Relaxed structures: AgInSe2

In AgInSe2, one In atom in 7 was replaced by Be or Sr. All runs used one cell of 28 atoms, in which the atoms and the lattice relaxed.

AgInSe2 (R-3m), relaxed in r2SCAN+D4:
{"group": "R-3m", "cell": {"a": 3.946, "c": 19.81}, "sites": [["Ag", "3a", 0, 0, 0], ["In", "3b", 0, 0, 0.5], ["Se", "6c", 0, 0, 0.2465]]}

Be substituting for In in AgInSe2 (R-3m), 1 in 7, relaxed in r2SCAN:
28
Lattice="5.8486 -1.0746 -6.5527 -2.1141 5.7604 -6.77 4.0484 4.4278 6.6659" pbc="T T T"
Se 3.738 4.739 -8.373
Ag 3.761 2.127 -6.712
Ag 1.842 5.754 -6.706
Ag 5.841 5.675 -6.598
Se -0.123 6.631 -5.038
Se 3.98 6.785 -4.994
Se 2.048 3.366 -4.893
Se 5.955 3.386 -4.867
Se 3.968 -0.11 -4.819
Se 7.918 6.316 -4.477
Be 7.868 4.08 -3.857
In 1.852 7.995 -3.471
In 5.932 1.154 -3.255
In -0.093 4.508 -3.323
In 3.974 4.581 -3.316
In 5.868 7.896 -3.277
In 1.903 1.229 -3.246
Se 7.852 2.732 -1.97
Se 1.779 5.882 -1.846
Se 3.771 9.206 -1.833
Se 3.951 2.338 -1.705
Se 0.156 2.514 -1.523
Se 5.544 5.903 -1.496
Ag 2.078 3.429 -0.019
Ag 6.075 3.444 -0.021
Ag 9.794 3.389 0.017
Ag 3.715 6.955 0.041
Se 3.955 4.381 1.683

Be substituting for In in AgInSe2 (R-3m), 1 in 7, relaxed in PBEsol:
28
Lattice="5.8641 -1.0891 -6.4552 -2.0015 5.6881 -6.5391 3.9453 4.4517 6.471" pbc="T T T"
Se 3.868 4.66 -8.095
Ag 3.874 2.195 -6.531
Ag 1.917 5.685 -6.507
Ag 5.901 5.667 -6.456
Se -0.131 6.584 -4.955
Se 3.979 6.752 -4.938
Se 3.924 -0.103 -4.791
Se 2.062 3.358 -4.837
Se 5.913 3.356 -4.815
Se 7.851 6.26 -4.505
Be 7.847 4.064 -3.831
In 1.914 7.939 -3.354
In -0.058 4.478 -3.254
In 5.909 1.14 -3.213
In 1.942 1.196 -3.189
In 3.981 4.549 -3.234
In 5.861 7.866 -3.197
Se 7.855 2.75 -1.951
Se 1.822 5.82 -1.746
Se 3.828 9.131 -1.695
Se 3.968 2.3 -1.62
Se 0.16 2.473 -1.487
Se 5.593 5.841 -1.428
Ag 6.004 3.378 -0.064
Ag 9.702 3.398 -0.075
Ag 2.037 3.417 -0.033
Ag 3.76 6.895 0.046
Se 3.875 4.395 1.571

Be substituting for In in AgInSe2 (R-3m), 1 in 7, relaxed in r2SCAN+D4:
28
Lattice="5.8681 -1.0764 -6.5522 -2.0347 5.7116 -6.6828 3.9736 4.4278 6.5877" pbc="T T T"
Se 3.845 4.699 -8.3
Ag 3.846 2.177 -6.657
Ag 1.898 5.704 -6.648
Ag 5.908 5.728 -6.586
Se -0.111 6.597 -4.996
Se 3.969 6.758 -4.977
Se 2.042 3.357 -4.877
Se 5.925 3.365 -4.889
Se 3.949 -0.111 -4.814
Se 7.871 6.297 -4.534
Be 7.852 4.068 -3.896
In 1.889 7.944 -3.443
In 5.922 1.148 -3.28
In -0.061 4.482 -3.289
In 3.984 4.56 -3.302
In 5.872 7.863 -3.255
In 1.918 1.206 -3.247
Se 7.849 2.712 -2.01
Se 1.831 5.833 -1.821
Se 3.807 9.15 -1.803
Se 3.96 2.316 -1.71
Se 0.161 2.465 -1.537
Se 5.584 5.854 -1.503
Ag 6.037 3.382 -0.059
Ag 9.725 3.345 -0.041
Ag 2.057 3.406 -0.04
Ag 3.747 6.914 0.035
Se 3.898 4.386 1.638

Sr substituting for In in AgInSe2 (R-3m), 1 in 7, relaxed in r2SCAN:
{"group": "R-3", "cell": {"a": 10.633, "c": 19.699}, "sites": [["Ag", "3a", 0, 0, 0], ["Ag", "18f", 0.0541, 0.8199, 0.6639], ["In", "18f", 0.0429, 0.8072, 0.1671], ["Se", "6c", 0, 0, 0.2467], ["Se", "18f", 0.0387, 0.8071, 0.9119], ["Se", "18f", 0.0469, 0.7872, 0.414], ["Sr", "3b", 0, 0, 0.5]]}

Sr substituting for In in AgInSe2 (R-3m), 1 in 7, relaxed in PBEsol:
{"group": "R-3", "cell": {"a": 10.548, "c": 19.256}, "sites": [["Ag", "3a", 0, 0, 0], ["Ag", "18f", 0.0539, 0.8198, 0.6634], ["In", "18f", 0.0417, 0.8069, 0.1672], ["Se", "6c", 0, 0, 0.2501], ["Se", "18f", 0.0382, 0.8073, 0.9146], ["Se", "18f", 0.0467, 0.7874, 0.4113], ["Sr", "3b", 0, 0, 0.5]]}
